Relaxed structures: BaYB2O6

In BaYB2O6, every Ba atom was replaced by Ca or Sr. Each began in the structure of BaYB2O6, and the atoms and the lattice relaxed within its symmetry.

BaYB2O6 (R-3), relaxed in r2SCAN (our DFT code):
{"group": "R-3", "cell": {"a": 5.275, "c": 17.86}, "sites": [["B", "6c", 0, 0, 0.2423], ["Ba", "3a", 0, 0, 0], ["O", "18f", 0.0476, 0.6, 0.9099], ["Y", "3b", 0, 0, 0.5]]}

BaYB2O6 (R-3), relaxed in BLYP (VASP):
{"group": "R-3", "cell": {"a": 5.335, "c": 18.442}, "sites": [["B", "6c", 0, 0, 0.2408], ["Ba", "3a", 0, 0, 0], ["O", "18f", 0.0495, 0.6044, 0.9084], ["Y", "3b", 0, 0, 0.5]]}

BaYB2O6 (R-3), relaxed in rMS-RPBEl (VASP):
{"group": "R-3", "cell": {"a": 5.314, "c": 18.392}, "sites": [["B", "6c", 0, 0, 0.2406], ["Ba", "3a", 0, 0, 0], ["O", "18f", 0.0482, 0.6038, 0.9085], ["Y", "3b", 0, 0, 0.5]]}

BaYB2O6 (R-3), relaxed in HSE06 (our DFT code):
{"group": "R-3", "cell": {"a": 5.259, "c": 18.033}, "sites": [["B", "6c", 0, 0, 0.2416], ["Ba", "3a", 0, 0, 0], ["O", "18f", 0.048, 0.4464, 0.9093], ["Y", "3b", 0, 0, 0.5]]}

BaYB2O6 (R-3), relaxed in HISS (our DFT code):
{"group": "R-3", "cell": {"a": 5.251, "c": 17.911}, "sites": [["B", "6c", 0, 0, 0.242], ["Ba", "3a", 0, 0, 0], ["O", "18f", 0.0483, 0.6003, 0.9096], ["Y", "3b", 0, 0, 0.5]]}

BaYB2O6 (R-3), relaxed in WC (SIESTA):
{"group": "R-3", "cell": {"a": 5.248, "c": 17.798}, "sites": [["B", "6c", 0, 0, 0.2423], ["Ba", "3a", 0, 0, 0], ["O", "18f", 0.0441, 0.4418, 0.9101], ["Y", "3b", 0, 0, 0.5]]}

CaYB2O6 (R-3), relaxed in BLYP (VASP):
{"group": "R-3", "cell": {"a": 5.081, "c": 17.366}, "sites": [["B", "6c", 0, 0, 0.2474], ["Ca", "3a", 0, 0, 0], ["O", "18f", 0.0105, 0.2768, 0.2472], ["Y", "3b", 0, 0, 0.5]]}

CaYB2O6 (R-3), relaxed in rMS-RPBEl (VASP):
{"group": "R-3", "cell": {"a": 5.067, "c": 17.416}, "sites": [["B", "6c", 0, 0, 0.2465], ["Ca", "3a", 0, 0, 0], ["O", "18f", 0.0118, 0.7336, 0.2465], ["Y", "3b", 0, 0, 0.5]]}

CaYB2O6 (R-3), relaxed in HSE06 (our DFT code):
{"group": "R-3", "cell": {"a": 5.001, "c": 17.114}, "sites": [["B", "6c", 0, 0, 0.2472], ["Ca", "3a", 0, 0, 0], ["O", "18f", 0.0089, 0.7318, 0.2471], ["Y", "3b", 0, 0, 0.5]]}

CaYB2O6 (R-3), relaxed in HISS (our DFT code):
{"group": "R-3", "cell": {"a": 4.99, "c": 17.03}, "sites": [["B", "6c", 0, 0, 0.2474], ["Ca", "3a", 0, 0, 0], ["O", "18f", 0.0086, 0.7321, 0.2471], ["Y", "3b", 0, 0, 0.5]]}

SrYB2O6 (R-3), relaxed in PBEsol (our DFT code):
{"group": "R-3", "cell": {"a": 5.102, "c": 17.466}, "sites": [["B", "6c", 0, 0, 0.2438], ["O", "18f", 0.0273, 0.2815, 0.2444], ["Sr", "3a", 0, 0, 0], ["Y", "3b", 0, 0, 0.5]]}

SrYB2O6 (R-3), relaxed in BLYP (VASP):
{"group": "R-3", "cell": {"a": 5.197, "c": 17.981}, "sites": [["B", "6c", 0, 0, 0.2434], ["O", "18f", 0.0304, 0.2795, 0.2439], ["Sr", "3a", 0, 0, 0], ["Y", "3b", 0, 0, 0.5]]}

SrYB2O6 (R-3), relaxed in rMS-RPBEl (VASP):
{"group": "R-3", "cell": {"a": 5.176, "c": 18.028}, "sites": [["B", "6c", 0, 0, 0.2427], ["O", "18f", 0.0309, 0.2808, 0.2435], ["Sr", "3a", 0, 0, 0], ["Y", "3b", 0, 0, 0.5]]}

SrYB2O6 (R-3), relaxed in HSE06 (our DFT code):
{"group": "R-3", "cell": {"a": 5.107, "c": 17.738}, "sites": [["B", "6c", 0, 0, 0.2433], ["O", "18f", 0.0275, 0.7477, 0.2438], ["Sr", "3a", 0, 0, 0], ["Y", "3b", 0, 0, 0.5]]}

SrYB2O6 (R-3), relaxed in HISS (our DFT code):
{"group": "R-3", "cell": {"a": 5.097, "c": 17.636}, "sites": [["B", "6c", 0, 0, 0.2434], ["O", "18f", 0.0273, 0.7482, 0.2439], ["Sr", "3a", 0, 0, 0], ["Y", "3b", 0, 0, 0.5]]}

SrYB2O6 (R-3), relaxed in WC (SIESTA):
{"group": "R-3", "cell": {"a": 5.104, "c": 17.52}, "sites": [["B", "6c", 0, 0, 0.2439], ["O", "18f", 0.0294, 0.2843, 0.2445], ["Sr", "3a", 0, 0, 0], ["Y", "3b", 0, 0, 0.5]]}

CaYB2O6 (R-3), held on the lattice of BaYB2O6, relaxed in r2SCAN (our DFT code):
{"group": "R-3", "cell": {"a": 5.277, "c": 17.85}, "sites": [["B", "6c", 0, 0, 0.2444], ["Ca", "3a", 0, 0, 0], ["O", "18f", 0.021, 0.2724, 0.2446], ["Y", "3b", 0, 0, 0.5]]}

CaYB2O6 (R-3), held on the lattice of BaYB2O6, relaxed in PBEsol (our DFT code):
{"group": "R-3", "cell": {"a": 5.238, "c": 17.815}, "sites": [["B", "6c", 0, 0, 0.2444], ["Ca", "3a", 0, 0, 0], ["O", "18f", 0.0199, 0.2745, 0.2446], ["Y", "3b", 0, 0, 0.5]]}

CaYB2O6 (R-3), held on the lattice of BaYB2O6, relaxed in BLYP (VASP):
{"group": "R-3", "cell": {"a": 5.337, "c": 18.436}, "sites": [["B", "6c", 0, 0, 0.2439], ["Ca", "3a", 0, 0, 0], ["O", "18f", 0.0237, 0.7509, 0.2441], ["Y", "3b", 0, 0, 0.5]]}

CaYB2O6 (R-3), held on the lattice of BaYB2O6, relaxed in rMS-RPBEl (VASP):
{"group": "R-3", "cell": {"a": 5.315, "c": 18.388}, "sites": [["B", "6c", 0, 0, 0.2432], ["Ca", "3a", 0, 0, 0], ["O", "18f", 0.025, 0.7508, 0.2437], ["Y", "3b", 0, 0, 0.5]]}

CaYB2O6 (R-3), held on the lattice of BaYB2O6, relaxed in HSE06 (our DFT code):
{"group": "R-3", "cell": {"a": 5.259, "c": 18.034}, "sites": [["B", "6c", 0, 0, 0.2439], ["Ca", "3a", 0, 0, 0], ["O", "18f", 0.0221, 0.2728, 0.2442], ["Y", "3b", 0, 0, 0.5]]}

CaYB2O6 (R-3), held on the lattice of BaYB2O6, relaxed in HISS (our DFT code):
{"group": "R-3", "cell": {"a": 5.252, "c": 17.911}, "sites": [["B", "6c", 0, 0, 0.244], ["Ca", "3a", 0, 0, 0], ["O", "18f", 0.0219, 0.272, 0.2443], ["Y", "3b", 0, 0, 0.5]]}
